Rb4PCl (Pmc21)

Rb4PCl was modelled from Cs4PCl (Pmc21; itself made from Cs2Se by substitution) by replacing Cs by Rb.

GPAW relaxed the cell in PBE, with GPAW's PBE PAW data sets, plane waves to 500 eV, Gaussian smearing of 0.1 eV. That geometry also served for the hybrid HSE06 (Quantum ESPRESSO) and r2SCAN+rVV10 (VASP). A copy was also relaxed with the machine-learned potential PET-MAD-S 1.6.

Computing times, on virtual CPUs of a shared server
Method | k-points | One run
PBE (GPAW) | 5×3×4 | 4.7 min on 2 CPUs
r2SCAN+rVV10 (VASP) | 5×3×4 | not given
HSE06 (Quantum ESPRESSO) | 3×2×2 | not given
PET-MAD-S 1.6 | n/a | under 1 s on 1 CPU
One run is the wall time to compute the 12-atom cell from scratch, at fixed geometry with those k-points, plus any analysis of its bands, orbitals and charges, which differs between methods.

The HSE06 k-mesh misses a band edge, which was reached by a step of 0.09 eV along the PBE bands. The formation energy's elemental references include orthorhombic P.

{"space_group": "Pmc21 (No. 26)", "abc_angstrom": [5.686, 10.403, 8.521], "angles": [90, 90, 90], "sites": [["P", "2b", 0.5, 0.1813, 0.7419], ["Cl", "2a", 0, 0.3559, 0.2574], ["Rb", "2b", 0.5, 0.4224, 0.4891], ["Rb", "2a", 0, 0.1057, 0.5079], ["Rb", "2b", 0.5, 0.1327, 0.1389], ["Rb", "2a", 0, 0.6761, 0.3648]]}

At 0 K, PET-MAD-S 1.6 finds almost no stiffness against one strain.

Band gap (eV): PBE gives 0.00, HSE06 gives 0.44, r2SCAN+rVV10 gives 0.19
Formation energy (eV/atom): PBE gives −0.733, PET-MAD-S 1.6 gives −0.904
Volume per atom (Å³): PBE gives 42.00, PET-MAD-S 1.6 gives 39.41

It has no band gap in PBE.